Relaxed structures from a DFT study of Ti on Zn's site in ZnSe (F-43m)

They can include metastable forms and reference structures, such as a clean host or a free molecule. Learned potentials proposed many of the starting structures, and made any amorphous part.

A periodic cell (Se27TiZn26, charge -1, net moment 3 μB), relaxed in HSE06:
54
Lattice="-8.4998 0 8.4998 0 8.4998 8.4998 -8.4998 8.4998 0" pbc="T T T"
Zn -2.852 2.852 0
Zn -5.655 5.659 0.007
Zn -2.843 0.003 2.845
Zn -5.662 2.83 2.836
Zn -8.493 5.659 2.845
Zn -5.646 8.499 2.854
Se -4.248 4.246 4.251
Se -7.081 7.078 4.254
Se -9.914 9.912 4.25
Zn -8.5 2.852 5.647
Zn -2.856 8.495 5.644
Zn -5.656 0.003 5.656
Zn -2.836 2.833 5.665
Zn -11.329 5.67 5.671
Zn -5.67 5.665 5.671
Zn -8.498 8.505 5.667
Zn -5.667 11.335 5.671
Se -7.085 4.241 7.087
Se -9.915 7.083 7.085
Se -4.25 7.077 7.085
Se -12.75 9.912 7.086
Se -7.084 9.915 7.087
Se -9.918 12.745 7.082
Ti -8.504 0.021 8.496
Zn -5.65 2.851 8.501
Zn -8.501 5.67 8.498
Zn -2.845 5.658 8.498
Zn -11.332 8.505 8.501
Zn -5.666 8.505 8.498
Zn -8.499 11.34 8.5
Se -9.912 4.24 9.914
Se -12.746 7.079 9.919
Se -7.084 7.082 9.915
Se -9.913 9.915 9.916
Se -4.246 9.91 9.915
Se -12.745 12.75 9.921
Se -7.079 12.742 9.921
Se -15.529 9.968 9.97
Se -9.958 15.543 9.958
Zn -11.328 5.665 11.329
Zn -5.67 5.675 11.329
Zn -8.501 8.505 11.332
Zn -11.328 11.336 11.333
Zn -8.498 2.851 11.35
Se -9.915 7.076 12.749
Se -12.75 9.926 12.749
Se -9.916 12.755 12.745
Se -7.083 9.91 12.751
Se -15.577 12.75 12.754
Se -12.748 15.579 12.752
Zn -8.502 5.658 14.154
Se -9.975 9.969 15.524
Se -15.541 15.543 15.542
Se -12.755 12.754 15.583

A periodic cell (Se27TiZn26, charge +2), relaxed in DD-RSH-CAM:
54
Lattice="-8.4998 0 8.4998 0 8.4998 8.4998 -8.4998 8.4998 0" pbc="T T T"
Zn -2.885 2.89 0.074
Zn -5.609 5.617 0.064
Zn -5.664 2.846 2.838
Zn -2.842 5.669 2.842
Zn -2.889 0.08 2.89
Zn -0.072 2.891 2.884
Zn -8.436 5.614 2.893
Zn -5.619 8.449 2.88
Se -4.248 4.247 4.251
Se -7.087 7.091 4.262
Se -9.905 9.91 4.269
Zn -5.608 0.08 5.607
Zn -8.432 2.885 5.62
Zn -0.064 5.618 5.609
Zn -2.882 8.447 5.619
Zn -2.834 2.846 5.663
Zn -11.317 5.684 5.681
Zn -5.659 5.668 5.657
Zn -8.497 8.502 5.693
Zn -5.682 11.323 5.681
Se -7.089 4.268 7.088
Se -9.915 7.085 7.085
Se -4.264 7.091 7.087
Se -12.73 9.91 7.092
Se -7.084 9.915 7.086
Se -9.906 12.738 7.092
Zn -5.616 2.891 8.425
Zn -2.89 5.617 8.434
Zn -8.499 5.699 8.499
Zn -11.306 8.502 8.502
Zn -5.693 8.503 8.498
Zn -8.499 11.312 8.5
Ti -8.493 16.954 8.506
Se -9.91 4.269 9.911
Se -12.736 7.092 9.913
Se -7.084 7.085 9.915
Se -15.631 9.88 9.864
Se -9.914 9.915 9.915
Se -4.268 9.91 9.909
Se -12.752 12.744 9.931
Se -7.09 12.738 9.909
Se -9.904 15.604 9.902
Zn -5.681 5.685 11.316
Zn -8.502 8.503 11.306
Zn -11.318 11.322 11.317
Se -9.912 7.093 12.738
Se -7.092 9.911 12.733
Se -15.566 12.745 12.747
Se -12.748 15.566 12.75
Se -12.749 9.934 12.751
Se -9.932 12.741 12.755
Se -9.861 9.868 15.646
Se -12.745 12.743 15.568
Se -15.594 15.606 15.597

A periodic cell (Se27TiZn26, charge +1, net moment 1 μB), relaxed in DD-RSH-CAM:
54
Lattice="-8.4998 0 8.4998 0 8.4998 8.4998 -8.4998 8.4998 0" pbc="T T T"
Zn -2.86 2.869 0.035
Zn -5.619 5.634 0.036
Zn -5.675 2.853 2.837
Zn -0.03 2.868 2.85
Zn -2.878 0.054 2.869
Zn -8.483 5.649 2.86
Zn -5.64 8.487 2.856
Se -4.251 4.256 4.248
Se -7.093 7.094 4.245
Se -9.909 9.921 4.252
Zn -5.628 0.054 5.625
Zn -8.48 2.863 5.646
Zn -0.026 5.65 5.632
Zn -2.865 8.487 5.639
Zn -2.83 2.852 5.657
Zn -11.326 5.683 5.674
Zn -5.674 5.674 5.652
Zn -8.502 8.51 5.676
Zn -5.677 11.334 5.673
Se -7.094 4.264 7.078
Se -9.917 7.09 7.081
Se -4.269 7.09 7.075
Se -12.735 9.926 7.079
Se -7.087 9.92 7.083
Se -9.909 12.753 7.083
Zn -5.645 2.872 8.456
Zn -2.887 5.635 8.454
Zn -8.503 5.69 8.496
Zn -11.325 8.511 8.496
Zn -5.68 8.511 8.498
Zn -8.502 11.332 8.497
Ti -8.496 16.946 8.503
Se -9.913 4.264 9.914
Se -12.737 7.09 9.919
Se -7.087 7.09 9.913
Se -15.567 9.923 9.902
Se -9.916 9.92 9.911
Se -4.269 9.926 9.916
Se -12.759 12.746 9.921
Se -7.093 12.754 9.912
Se -9.982 15.567 9.928
Zn -11.332 5.675 11.34
Zn -5.678 5.684 11.319
Zn -8.503 8.511 11.318
Zn -11.329 11.333 11.319
Se -9.912 7.095 12.748
Se -12.751 9.933 12.748
Se -7.095 9.921 12.743
Se -15.574 12.749 12.745
Se -12.751 15.577 12.748
Se -9.93 12.748 12.75
Se -9.933 9.914 15.599
Se -12.743 12.745 15.572
Se -15.525 15.566 15.564

A periodic cell (Se27TiZn26, net moment 2 μB), relaxed in DD-RSH-CAM:
54
Lattice="-8.4998 0 8.4998 0 8.4998 8.4998 -8.4998 8.4998 0" pbc="T T T"
Zn -2.848 0.006 2.847
Zn -5.667 2.837 2.832
Zn -8.501 5.652 2.853
Se -7.083 7.083 4.247
Se -9.917 9.916 4.247
Se -4.249 4.249 4.251
Zn -5.652 0.005 5.652
Zn -8.5 2.848 5.66
Zn -2.832 2.837 5.667
Zn -11.33 5.674 5.67
Zn -5.667 5.675 5.666
Zn -8.5 8.507 5.663
Zn -5.67 11.335 5.67
Se -7.081 4.25 7.082
Se -9.913 7.087 7.085
Se -4.245 7.083 7.083
Se -12.752 9.917 7.082
Se -7.086 9.914 7.088
Se -9.917 12.754 7.083
Zn -11.34 2.848 8.5
Zn -5.659 2.849 8.498
Zn -14.146 5.653 8.499
Zn -8.5 5.671 8.499
Zn -2.853 5.654 8.5
Zn -11.336 8.507 8.498
Zn -5.663 8.506 8.501
Zn -8.5 11.343 8.499
Ti -8.495 16.971 8.504
Se -9.917 4.25 9.919
Se -12.752 7.083 9.918
Se -7.085 7.086 9.915
Se -9.912 9.913 9.914
Se -4.246 9.917 9.917
Se -12.753 12.744 9.921
Se -7.081 12.753 9.918
Se -15.538 9.963 9.962
Se -9.972 15.526 9.973
Zn -8.501 2.849 11.342
Zn -11.333 5.674 11.333
Zn -5.67 5.675 11.329
Zn -14.153 8.509 11.347
Zn -8.499 8.507 11.337
Zn -11.329 11.335 11.33
Se -15.577 12.745 12.745
Se -9.916 7.083 12.754
Se -12.748 9.924 12.751
Se -7.081 9.918 12.754
Se -9.92 12.744 12.756
Se -12.748 15.58 12.751
Zn -8.499 5.654 14.146
Zn -11.345 8.509 14.154
Se -9.958 9.959 15.543
Se -15.526 15.525 15.528
Se -12.744 12.743 15.579

A periodic cell (Se27TiZn26, charge -2, net moment 2 μB), relaxed in DD-RSH-CAM:
54
Lattice="-8.4998 0 8.4998 0 8.4998 8.4998 -8.4998 8.4998 0" pbc="T T T"
Zn -2.885 0.033 2.851
Se -4.274 4.271 4.228
Se -7.098 7.115 4.2
Se -9.927 9.939 4.222
Zn -5.649 0.033 5.617
Zn -2.857 2.832 5.645
Zn -5.722 5.694 5.641
Zn -8.507 8.514 5.645
Zn -0.088 5.747 5.693
Zn -1.978 7.604 6.518
Se -7.093 9.945 7.048
Se -7.101 4.254 7.066
Se -9.94 7.091 7.061
Se -4.402 7.063 7.095
Se -12.779 9.939 7.074
Se -9.939 12.685 7.062
Ti -0.155 8.394 8.344
Zn -2.806 5.747 8.414
Zn -5.702 2.858 8.527
Zn -8.516 5.675 8.486
Zn -11.355 8.515 8.496
Zn -5.711 8.521 8.479
Zn -8.526 11.323 8.475
Se -9.935 4.252 9.901
Se -12.8 7.116 9.904
Se -7.099 7.091 9.9
Se -15.618 9.894 9.882
Se -9.954 9.946 9.91
Se -4.277 9.945 9.895
Se -12.744 12.748 9.896
Se -7.117 12.781 9.883
Se -10.03 15.532 10.041
Zn -8.473 2.857 11.3
Zn -5.697 5.631 11.304
Zn -11.361 5.692 11.279
Zn -8.519 8.523 11.289
Zn -5.697 11.367 11.303
Zn -8.537 14.175 11.349
Zn -14.127 8.643 11.375
Zn -11.47 11.267 11.394
Se -9.903 7.062 12.593
Se -7.105 9.945 12.724
Se -9.959 12.741 12.709
Se -12.776 15.582 12.724
Se -15.603 12.747 12.757
Se -12.631 9.768 12.872
Zn -14.107 11.268 14.034
Zn -11.356 14.155 14.143
Zn -8.541 11.383 14.152
Se -10.035 10.087 15.464
Se -12.789 12.742 15.543
Se -15.46 15.531 15.47
Zn -11.347 11.382 16.959
Zn -14.15 14.177 16.963

A periodic cell (Se27TiZn26, charge -1, net moment 3 μB), relaxed in DD-RSH-CAM:
54
Lattice="-8.4998 0 8.4998 0 8.4998 8.4998 -8.4998 8.4998 0" pbc="T T T"
Zn -2.852 2.852 0.003
Zn -5.654 5.657 0.01
Zn -2.846 0.008 2.848
Zn -5.661 2.829 2.837
Zn -8.49 5.657 2.846
Zn -0.002 2.852 2.851
Zn -5.646 8.496 2.854
Se -4.248 4.248 4.251
Se -7.081 7.079 4.255
Se -9.913 9.912 4.252
Zn -8.497 2.852 5.648
Zn -2.856 8.493 5.643
Zn -5.652 0.008 5.653
Zn -2.837 2.832 5.663
Zn -11.328 5.671 5.672
Zn -5.669 5.664 5.672
Zn -0.005 5.655 5.652
Zn -8.498 8.504 5.669
Zn -5.668 11.335 5.672
Se -7.086 4.243 7.088
Se -9.914 7.083 7.085
Se -4.25 7.078 7.085
Se -12.748 9.912 7.087
Se -7.084 9.915 7.087
Se -9.918 12.744 7.081
Ti -8.501 0.018 8.499
Zn -5.65 2.852 8.497
Zn -8.501 5.671 8.498
Zn -2.847 5.655 8.495
Zn -11.331 8.504 8.501
Zn -5.667 8.504 8.498
Zn -8.5 11.339 8.5
Se -9.911 4.242 9.913
Se -12.745 7.08 9.919
Se -7.084 7.083 9.914
Se -9.913 9.915 9.916
Se -4.248 9.911 9.914
Se -7.078 12.741 9.921
Se -12.746 12.75 9.922
Se -15.524 9.974 9.975
Se -9.966 15.538 9.965
Zn -11.328 5.663 11.329
Zn -5.671 5.675 11.328
Zn -8.501 8.503 11.332
Zn -11.327 11.336 11.332
Se -9.915 7.078 12.748
Se -12.751 9.927 12.748
Se -7.085 9.911 12.75
Se -9.916 12.756 12.744
Se -15.577 12.751 12.753
Se -12.748 15.578 12.752
Se -9.979 9.972 15.521
Se -15.534 15.538 15.534
Se -12.756 12.755 15.583
